Relaxed structures: In2AlGaP2Sb2

In In2AlGaP2Sb2, every P atom was replaced by N or As. Each began in the structure of In2AlGaP2Sb2, and the atoms and the lattice relaxed within its symmetry.

In2AlGaP2Sb2 (Pm), relaxed in r2SCAN (our DFT code):
{"group": "Pm", "cell": {"a": 6.031, "b": 4.238, "c": 8.506, "beta": 90.01}, "sites": [["Al", "1b", 0.4731, 0.5, 0.7403], ["Ga", "1a", 0.0273, 0, 0.5051], ["In", "1a", 0.0246, 0, 0.9937], ["In", "1b", 0.4761, 0.5, 0.2609], ["P", "1a", 0.2339, 0, 0.2632], ["P", "1a", 0.2659, 0, 0.735], ["Sb", "1b", 0.7291, 0.5, 0.9892], ["Sb", "1b", 0.7698, 0.5, 0.5127]]}

In2AlGaP2Sb2 (Pm), relaxed in AM05 (VASP):
{"group": "Pm", "cell": {"a": 6.021, "b": 4.232, "c": 8.48, "beta": 90.02}, "sites": [["Al", "1b", 0.4718, 0.5, 0.7404], ["Ga", "1a", 0.0278, 0, 0.5046], ["In", "1a", 0.0247, 0, 0.9938], ["In", "1b", 0.4761, 0.5, 0.2611], ["P", "1a", 0.2349, 0, 0.2626], ["P", "1a", 0.2649, 0, 0.7353], ["Sb", "1b", 0.7298, 0.5, 0.9896], ["Sb", "1b", 0.7701, 0.5, 0.5126]]}

In2AlGaP2Sb2 (Pm), relaxed in SG4 (VASP):
{"group": "Pm", "cell": {"a": 5.994, "b": 4.216, "c": 8.448, "beta": 90.05}, "sites": [["Al", "1b", 0.4707, 0.5, 0.7404], ["Ga", "1a", 0.0283, 0, 0.5044], ["In", "1a", 0.026, 0, 0.9927], ["In", "1b", 0.4756, 0.5, 0.2621], ["P", "1a", 0.234, 0, 0.2624], ["P", "1a", 0.2658, 0, 0.7345], ["Sb", "1b", 0.7289, 0.5, 0.9898], ["Sb", "1b", 0.7707, 0.5, 0.5138]]}

In2AlGaP2Sb2 (Pm), relaxed in r2SCAN+D4 (our DFT code):
{"group": "Pm", "cell": {"a": 6.01, "b": 4.223, "c": 8.475, "beta": 90.01}, "sites": [["Al", "1b", 0.4727, 0.5, 0.7403], ["Ga", "1a", 0.0272, 0, 0.5051], ["In", "1a", 0.025, 0, 0.9936], ["In", "1b", 0.4762, 0.5, 0.261], ["P", "1a", 0.2338, 0, 0.2631], ["P", "1a", 0.266, 0, 0.7349], ["Sb", "1b", 0.7291, 0.5, 0.9892], ["Sb", "1b", 0.7699, 0.5, 0.5128]]}

In2AlGaP2Sb2 (Pm), relaxed in B3LYP (our DFT code):
{"group": "Pm", "cell": {"a": 6.117, "b": 4.294, "c": 8.626, "beta": 90.01}, "sites": [["Al", "1b", 0.4752, 0.5, 0.741], ["Ga", "1a", 0.0267, 0, 0.5053], ["In", "1a", 0.0226, 0, 0.9937], ["In", "1b", 0.4767, 0.5, 0.2599], ["P", "1a", 0.2346, 0, 0.2625], ["P", "1a", 0.267, 0, 0.7361], ["Sb", "1b", 0.7297, 0.5, 0.9891], ["Sb", "1b", 0.7676, 0.5, 0.5123]]}

In2AlGaP2Sb2 (Pm), relaxed in LDA (CP2K):
{"group": "Pm", "cell": {"a": 5.956, "b": 4.192, "c": 8.404, "beta": 90.01}, "sites": [["Al", "1b", 0.4732, 0.5, 0.7405], ["Ga", "1a", 0.0263, 0, 0.5051], ["In", "1a", 0.0249, 0, 0.9936], ["In", "1b", 0.4767, 0.5, 0.2607], ["P", "1a", 0.2341, 0, 0.2629], ["P", "1a", 0.2657, 0, 0.7352], ["Sb", "1b", 0.7296, 0.5, 0.9892], ["Sb", "1b", 0.7694, 0.5, 0.5128]]}

In2AlGaN2Sb2 (Pm), relaxed in PBEsol (our DFT code):
{"group": "Pm", "cell": {"a": 6.018, "b": 3.299, "c": 8.768, "beta": 95.23}, "sites": [["Al", "1b", 0.4021, 0.5, 0.7217], ["Ga", "1a", 0.1041, 0, 0.4755], ["In", "1a", 0.099, 0, 0.0334], ["In", "1b", 0.46, 0.5, 0.2868], ["N", "1a", 0.2276, 0, 0.2846], ["N", "1a", 0.2979, 0, 0.6597], ["Sb", "1b", 0.6365, 0.5, 0.9983], ["Sb", "1b", 0.7728, 0.5, 0.54]]}

In2AlGaN2Sb2 (Pm), relaxed in r2SCAN+D4 (our DFT code):
{"group": "Pm", "cell": {"a": 6.061, "b": 3.302, "c": 8.795, "beta": 96.56}, "sites": [["Al", "1b", 0.4126, 0.5, 0.7176], ["Ga", "1a", 0.1061, 0, 0.4756], ["In", "1a", 0.085, 0, 0.0356], ["In", "1b", 0.4552, 0.5, 0.2879], ["N", "1a", 0.2244, 0, 0.2858], ["N", "1a", 0.309, 0, 0.6565], ["Sb", "1b", 0.6282, 0.5, 0.002], ["Sb", "1b", 0.7796, 0.5, 0.539]]}

In2AlGaN2Sb2 (Pm), relaxed in HSE06 (our DFT code):
{"group": "Pm", "cell": {"a": 6.075, "b": 3.306, "c": 8.881, "beta": 96.21}, "sites": [["Al", "1b", 0.4112, 0.5, 0.7163], ["Ga", "1a", 0.1088, 0, 0.4763], ["In", "1a", 0.0872, 0, 0.0401], ["In", "1b", 0.4552, 0.5, 0.2876], ["N", "1a", 0.2278, 0, 0.2879], ["N", "1a", 0.3095, 0, 0.6557], ["Sb", "1b", 0.6224, 0.5, 0.0005], ["Sb", "1b", 0.778, 0.5, 0.5356]]}

In2AlGaN2Sb2 (Pm), relaxed in LDA (CP2K):
{"group": "Pm", "cell": {"a": 5.971, "b": 3.282, "c": 8.694, "beta": 95.57}, "sites": [["Al", "1b", 0.4037, 0.5, 0.7223], ["Ga", "1a", 0.1026, 0, 0.4756], ["In", "1a", 0.0942, 0, 0.0323], ["In", "1b", 0.4607, 0.5, 0.2861], ["N", "1a", 0.2267, 0, 0.2841], ["N", "1a", 0.301, 0, 0.6601], ["Sb", "1b", 0.6377, 0.5, 0.999], ["Sb", "1b", 0.7735, 0.5, 0.5406]]}

In2AlGaAs2Sb2 (Pm), relaxed in r2SCAN (our DFT code):
{"group": "Pm", "cell": {"a": 6.126, "b": 4.318, "c": 8.665, "beta": 90.01}, "sites": [["Al", "1b", 0.4822, 0.5, 0.2587], ["As", "1a", 0.2336, 0, 0.7377], ["As", "1a", 0.2661, 0, 0.2639], ["Ga", "1a", 0.0186, 0, 0.4942], ["In", "1a", 0.0168, 0, 0.0069], ["In", "1b", 0.4838, 0.5, 0.7401], ["Sb", "1b", 0.7303, 0.5, 0.0105], ["Sb", "1b", 0.7686, 0.5, 0.4879]]}

In2AlGaAs2Sb2 (Pm), relaxed in PBEsol (our DFT code):
{"group": "Pm", "cell": {"a": 6.106, "b": 4.304, "c": 8.631, "beta": 90.01}, "sites": [["Al", "1b", 0.4815, 0.5, 0.2586], ["As", "1a", 0.234, 0, 0.7382], ["As", "1a", 0.2654, 0, 0.2639], ["Ga", "1a", 0.0185, 0, 0.4945], ["In", "1a", 0.0171, 0, 0.0071], ["In", "1b", 0.4842, 0.5, 0.7398], ["Sb", "1b", 0.7306, 0.5, 0.0102], ["Sb", "1b", 0.7688, 0.5, 0.4878]]}

In2AlGaAs2Sb2 (Pm), relaxed in AM05 (VASP):
{"group": "Pm", "cell": {"a": 6.124, "b": 4.316, "c": 8.656, "beta": 90.01}, "sites": [["Al", "1b", 0.4817, 0.5, 0.2586], ["As", "1a", 0.2343, 0, 0.7382], ["As", "1a", 0.265, 0, 0.2635], ["Ga", "1a", 0.0186, 0, 0.4945], ["In", "1a", 0.0167, 0, 0.0067], ["In", "1b", 0.4841, 0.5, 0.7402], ["Sb", "1b", 0.731, 0.5, 0.0101], ["Sb", "1b", 0.7686, 0.5, 0.4883]]}

In2AlGaAs2Sb2 (Pm), relaxed in SG4 (VASP):
{"group": "Pm", "cell": {"a": 6.098, "b": 4.298, "c": 8.622, "beta": 90.0}, "sites": [["Al", "1b", 0.481, 0.5, 0.2586], ["As", "1a", 0.2335, 0, 0.7384], ["As", "1a", 0.2658, 0, 0.2643], ["Ga", "1a", 0.019, 0, 0.4946], ["In", "1a", 0.0175, 0, 0.0077], ["In", "1b", 0.4839, 0.5, 0.7391], ["Sb", "1b", 0.73, 0.5, 0.01], ["Sb", "1b", 0.7694, 0.5, 0.4873]]}

In2AlGaAs2Sb2 (Pm), relaxed in r2SCAN+D4 (our DFT code):
{"group": "Pm", "cell": {"a": 6.104, "b": 4.303, "c": 8.634, "beta": 90.01}, "sites": [["Al", "1b", 0.4818, 0.5, 0.2587], ["As", "1a", 0.2335, 0, 0.7378], ["As", "1a", 0.2662, 0, 0.2641], ["Ga", "1a", 0.0184, 0, 0.4942], ["In", "1a", 0.0171, 0, 0.007], ["In", "1b", 0.484, 0.5, 0.74], ["Sb", "1b", 0.7303, 0.5, 0.0106], ["Sb", "1b", 0.7687, 0.5, 0.4877]]}

In2AlGaAs2Sb2 (Pm), relaxed in B3LYP (our DFT code):
{"group": "Pm", "cell": {"a": 6.215, "b": 4.385, "c": 8.792, "beta": 90.01}, "sites": [["Al", "1b", 0.4842, 0.5, 0.2579], ["As", "1a", 0.2345, 0, 0.7385], ["As", "1a", 0.2672, 0, 0.2628], ["Ga", "1a", 0.0178, 0, 0.4939], ["In", "1a", 0.0145, 0, 0.0069], ["In", "1b", 0.4841, 0.5, 0.7412], ["Sb", "1b", 0.7312, 0.5, 0.0108], ["Sb", "1b", 0.7665, 0.5, 0.4881]]}

In2AlGaAs2Sb2 (Pm), relaxed in HSE06 (our DFT code):
{"group": "Pm", "cell": {"a": 6.126, "b": 4.319, "c": 8.662, "beta": 90.01}, "sites": [["Al", "1b", 0.4827, 0.5, 0.2583], ["As", "1a", 0.2341, 0, 0.7383], ["As", "1a", 0.2659, 0, 0.2632], ["Ga", "1a", 0.0183, 0, 0.4942], ["In", "1a", 0.0164, 0, 0.0069], ["In", "1b", 0.4839, 0.5, 0.7405], ["Sb", "1b", 0.731, 0.5, 0.0104], ["Sb", "1b", 0.7677, 0.5, 0.4882]]}

In2AlGaAs2Sb2 (Pm), held on the lattice of In2AlGaP2Sb2, relaxed in r2SCAN (our DFT code):
{"group": "Pm", "cell": {"a": 6.022, "b": 4.242, "c": 8.511, "beta": 90.02}, "sites": [["Al", "1b", 0.4806, 0.5, 0.7415], ["As", "1a", 0.2329, 0, 0.262], ["As", "1a", 0.2667, 0, 0.7352], ["Ga", "1a", 0.0183, 0, 0.5055], ["In", "1a", 0.0183, 0, 0.9922], ["In", "1b", 0.4843, 0.5, 0.2608], ["Sb", "1b", 0.7298, 0.5, 0.9896], ["Sb", "1b", 0.7692, 0.5, 0.5133]]}

In2AlGaAs2Sb2 (Pm), held on the lattice of In2AlGaP2Sb2, relaxed in PBEsol (our DFT code):
{"group": "Pm", "cell": {"a": 5.997, "b": 4.224, "c": 8.476, "beta": 90.03}, "sites": [["Al", "1b", 0.4799, 0.5, 0.7419], ["As", "1a", 0.2332, 0, 0.2611], ["As", "1a", 0.266, 0, 0.7349], ["Ga", "1a", 0.0183, 0, 0.5047], ["In", "1a", 0.0186, 0, 0.9916], ["In", "1b", 0.4847, 0.5, 0.2616], ["Sb", "1b", 0.7298, 0.5, 0.9903], ["Sb", "1b", 0.7694, 0.5, 0.514]]}

In2AlGaAs2Sb2 (Pm), held on the lattice of In2AlGaP2Sb2, relaxed in r2SCAN+D4 (our DFT code):
{"group": "Pm", "cell": {"a": 6.001, "b": 4.226, "c": 8.482, "beta": 90.01}, "sites": [["Al", "1b", 0.4802, 0.5, 0.7415], ["As", "1a", 0.2328, 0, 0.2619], ["As", "1a", 0.2667, 0, 0.7351], ["Ga", "1a", 0.0182, 0, 0.5055], ["In", "1a", 0.0187, 0, 0.9921], ["In", "1b", 0.4845, 0.5, 0.2609], ["Sb", "1b", 0.7297, 0.5, 0.9895], ["Sb", "1b", 0.7693, 0.5, 0.5135]]}

In2AlGaAs2Sb2 (Pm), held on the lattice of In2AlGaP2Sb2, relaxed in HSE06 (our DFT code):
{"group": "Pm", "cell": {"a": 6.02, "b": 4.24, "c": 8.505, "beta": 90.01}, "sites": [["Al", "1b", 0.4811, 0.5, 0.7418], ["As", "1a", 0.2334, 0, 0.2615], ["As", "1a", 0.2665, 0, 0.7359], ["Ga", "1a", 0.018, 0, 0.5056], ["In", "1a", 0.018, 0, 0.9923], ["In", "1b", 0.4844, 0.5, 0.2603], ["Sb", "1b", 0.7305, 0.5, 0.9897], ["Sb", "1b", 0.7683, 0.5, 0.513]]}

In2AlGaAs2Sb2 (Pm), held on the lattice of In2AlGaP2Sb2, relaxed in LDA (CP2K):
{"group": "Pm", "cell": {"a": 5.946, "b": 4.194, "c": 8.417, "beta": 90.02}, "sites": [["Al", "1b", 0.481, 0.5, 0.7418], ["As", "1a", 0.2329, 0, 0.2616], ["As", "1a", 0.2668, 0, 0.7352], ["Ga", "1a", 0.0171, 0, 0.5055], ["In", "1a", 0.0184, 0, 0.9919], ["In", "1b", 0.4852, 0.5, 0.2608], ["Sb", "1b", 0.7301, 0.5, 0.9896], ["Sb", "1b", 0.7686, 0.5, 0.5137]]}
